Relaxed structures: HfSiO4

Biaxial strain was applied to HfSiO4 in the (10-10) plane. Positive strain is tensile. Indices refer to the conventional cell of the ordered crystal (P-6m2). The atoms and the rest of the lattice relaxed, so that the only stress is the imposed one.

HfSiO4 (P-6m2), relaxed in WC (GPAW):
{"group": "P-6m2", "cell": {"a": 5.841, "c": 9.467}, "sites": [["Hf", "2h", "1/3", "2/3", 0.2949], ["O", "1a", 0, 0, 0], ["O", "1d", "1/3", "2/3", 0.5], ["O", "6n", 0.1522, 0.3044, 0.2287], ["Si", "2g", 0, 0, 0.1715]]}

HfSiO4 (P-6m2), relaxed in r2SCAN+D3(BJ)-ATM (our DFT code):
{"group": "P-6m2", "cell": {"a": 5.804, "c": 9.402}, "sites": [["Hf", "2h", "1/3", "2/3", 0.2943], ["O", "1a", 0, 0, 0], ["O", "1d", "1/3", "2/3", 0.5], ["O", "6n", 0.1516, 0.3033, 0.2278], ["Si", "2g", 0, 0, 0.1708]]}

HfSiO4 (P-6m2), -2% biaxial strain in the (10-10) plane, relaxed in r2SCAN (our DFT code):
{"group": "Amm2", "cell": {"a": 9.223, "b": 5.693, "c": 10.322}, "sites": [["Hf", "4c", 0.2921, 0, 0.663], ["O", "2a", 0, 0, 0.3359], ["O", "2b", 0.5, 0, 0.662], ["O", "4c", 0.2292, 0, 0.4838], ["O", "8f", 0.23, 0.2291, 0.2593], ["Si", "4c", 0.1733, 0, 0.3357]]}

HfSiO4 (P-6m2), -2% biaxial strain in the (10-10) plane, relaxed in PBEsol (our DFT code):
{"group": "Amm2", "cell": {"a": 9.235, "b": 5.698, "c": 10.334}, "sites": [["Hf", "4c", 0.2926, 0, 0.663], ["O", "2a", 0, 0, 0.3363], ["O", "2b", 0.5, 0, 0.6624], ["O", "4c", 0.2301, 0, 0.4842], ["O", "8f", 0.2306, 0.2298, 0.2589], ["Si", "4c", 0.1738, 0, 0.3357]]}

HfSiO4 (P-6m2), -2% biaxial strain in the (10-10) plane, relaxed in r2SCAN+D3(BJ)-ATM (our DFT code):
{"group": "Amm2", "cell": {"a": 9.214, "b": 5.688, "c": 10.317}, "sites": [["Hf", "4c", 0.292, 0, 0.663], ["O", "2a", 0, 0, 0.3335], ["O", "2b", 0.5, 0, 0.66], ["O", "4c", 0.2271, 0, 0.4844], ["O", "8f", 0.2312, 0.2293, 0.26], ["Si", "4c", 0.1734, 0, 0.3357]]}

HfSiO4 (P-6m2), -1% biaxial strain in the (10-10) plane, relaxed in r2SCAN (our DFT code):
{"group": "Amm2", "cell": {"a": 9.317, "b": 5.751, "c": 10.192}, "sites": [["Hf", "4c", 0.2932, 0, 0.6648], ["O", "2a", 0, 0, 0.3349], ["O", "2b", 0.5, 0, 0.6645], ["O", "4c", 0.2287, 0, 0.4843], ["O", "8f", 0.2287, 0.2283, 0.2583], ["Si", "4c", 0.172, 0, 0.3345]]}

HfSiO4 (P-6m2), -1% biaxial strain in the (10-10) plane, relaxed in PBEsol (our DFT code):
{"group": "Amm2", "cell": {"a": 9.329, "b": 5.756, "c": 10.203}, "sites": [["Hf", "4c", 0.2937, 0, 0.6648], ["O", "2a", 0, 0, 0.3348], ["O", "2b", 0.5, 0, 0.6645], ["O", "4c", 0.2293, 0, 0.4848], ["O", "8f", 0.2295, 0.2289, 0.2581], ["Si", "4c", 0.1725, 0, 0.3345]]}

HfSiO4 (P-6m2), -1% biaxial strain in the (10-10) plane, relaxed in r2SCAN+D3(BJ)-ATM (our DFT code):
{"group": "Amm2", "cell": {"a": 9.308, "b": 5.746, "c": 10.185}, "sites": [["Hf", "4c", 0.2932, 0, 0.6648], ["O", "2a", 0, 0, 0.3349], ["O", "2b", 0.5, 0, 0.6645], ["O", "4c", 0.2286, 0, 0.4843], ["O", "8f", 0.2288, 0.2283, 0.2584], ["Si", "4c", 0.172, 0, 0.3345]]}

HfSiO4 (P-6m2), +1% biaxial strain in the (10-10) plane, relaxed in r2SCAN (our DFT code):
{"group": "Amm2", "cell": {"a": 9.505, "b": 5.867, "c": 9.93}, "sites": [["Hf", "4c", 0.2952, 0, 0.3314], ["O", "2a", 0, 0, 0.6683], ["O", "2b", 0.5, 0, 0.3313], ["O", "4c", 0.2269, 0, 0.5143], ["O", "8f", 0.2269, 0.2267, 0.7433], ["Si", "4c", 0.1697, 0, 0.6679]]}

HfSiO4 (P-6m2), +1% biaxial strain in the (10-10) plane, relaxed in PBEsol (our DFT code):
{"group": "Amm2", "cell": {"a": 9.517, "b": 5.873, "c": 9.939}, "sites": [["Hf", "4c", 0.2958, 0, 0.3314], ["O", "2a", 0, 0, 0.6685], ["O", "2b", 0.5, 0, 0.3315], ["O", "4c", 0.2275, 0, 0.5138], ["O", "8f", 0.2277, 0.2274, 0.7435], ["Si", "4c", 0.1702, 0, 0.6679]]}

HfSiO4 (P-6m2), +1% biaxial strain in the (10-10) plane, relaxed in r2SCAN+D3(BJ)-ATM (our DFT code):
{"group": "Amm2", "cell": {"a": 9.496, "b": 5.862, "c": 9.921}, "sites": [["Hf", "4c", 0.2952, 0, 0.6686], ["O", "2a", 0, 0, 0.3316], ["O", "2b", 0.5, 0, 0.6687], ["O", "4c", 0.2269, 0, 0.4857], ["O", "8f", 0.2269, 0.2267, 0.2567], ["Si", "4c", 0.1697, 0, 0.3321]]}

HfSiO4 (P-6m2), +2% biaxial strain in the (10-10) plane, relaxed in r2SCAN (our DFT code):
{"group": "Amm2", "cell": {"a": 9.599, "b": 5.925, "c": 9.799}, "sites": [["Hf", "4c", 0.2961, 0, 0.3294], ["O", "2a", 0, 0, 0.6701], ["O", "2b", 0.5, 0, 0.3294], ["O", "4c", 0.226, 0, 0.5136], ["O", "8f", 0.2262, 0.226, 0.7441], ["Si", "4c", 0.1686, 0, 0.6692]]}

HfSiO4 (P-6m2), +2% biaxial strain in the (10-10) plane, relaxed in PBEsol (our DFT code):
{"group": "Amm2", "cell": {"a": 9.612, "b": 5.931, "c": 9.807}, "sites": [["Hf", "4c", 0.2966, 0, 0.3293], ["O", "2a", 0, 0, 0.6702], ["O", "2b", 0.5, 0, 0.3295], ["O", "4c", 0.2268, 0, 0.5131], ["O", "8f", 0.227, 0.2268, 0.7442], ["Si", "4c", 0.1691, 0, 0.6692]]}

HfSiO4 (P-6m2), +2% biaxial strain in the (10-10) plane, relaxed in WC (GPAW):
{"group": "Amm2", "cell": {"a": 9.657, "b": 5.957, "c": 9.847}, "sites": [["Hf", "4c", 0.2968, 0, 0.6707], ["O", "2a", 0, 0, 0.3296], ["O", "2b", 0.5, 0, 0.6707], ["O", "4c", 0.2268, 0, 0.487], ["O", "8f", 0.2271, 0.2269, 0.2557], ["Si", "4c", 0.1692, 0, 0.3308]]}

HfSiO4 (P-6m2), +2% biaxial strain in the (10-10) plane, relaxed in r2SCAN+D3(BJ)-ATM (our DFT code):
{"group": "Amm2", "cell": {"a": 9.59, "b": 5.92, "c": 9.789}, "sites": [["Hf", "4c", 0.2961, 0, 0.3293], ["O", "2a", 0, 0, 0.6702], ["O", "2b", 0.5, 0, 0.3294], ["O", "4c", 0.226, 0, 0.5135], ["O", "8f", 0.2262, 0.226, 0.7441], ["Si", "4c", 0.1686, 0, 0.6692]]}

HfSiO4 (P-6m2), +2% biaxial strain in the (10-10) plane, other dimensions held, relaxed in r2SCAN (our DFT code):
{"group": "Amm2", "cell": {"a": 9.599, "b": 5.925, "c": 10.062}, "sites": [["Hf", "4c", 0.2949, 0, 0.3318], ["O", "2a", 0, 0, 0.668], ["O", "2b", 0.5, 0, 0.3317], ["O", "4c", 0.2269, 0, 0.5146], ["O", "8f", 0.2268, 0.2267, 0.7431], ["Si", "4c", 0.1697, 0, 0.6677]]}

HfSiO4 (P-6m2), +2% biaxial strain in the (10-10) plane, other dimensions held, relaxed in PBEsol (our DFT code):
{"group": "Amm2", "cell": {"a": 9.612, "b": 5.931, "c": 10.071}, "sites": [["Hf", "4c", 0.2955, 0, 0.3318], ["O", "2a", 0, 0, 0.6682], ["O", "2b", 0.5, 0, 0.3318], ["O", "4c", 0.2275, 0, 0.514], ["O", "8f", 0.2277, 0.2275, 0.7432], ["Si", "4c", 0.1702, 0, 0.6677]]}

HfSiO4 (P-6m2), +2% biaxial strain in the (10-10) plane, other dimensions held, relaxed in r2SCAN+D3(BJ)-ATM (our DFT code):
{"group": "Amm2", "cell": {"a": 9.59, "b": 5.92, "c": 10.053}, "sites": [["Hf", "4c", 0.2949, 0, 0.3318], ["O", "2a", 0, 0, 0.6682], ["O", "2b", 0.5, 0, 0.3318], ["O", "4c", 0.2267, 0, 0.5145], ["O", "8f", 0.2269, 0.2267, 0.743], ["Si", "4c", 0.1697, 0, 0.6677]]}
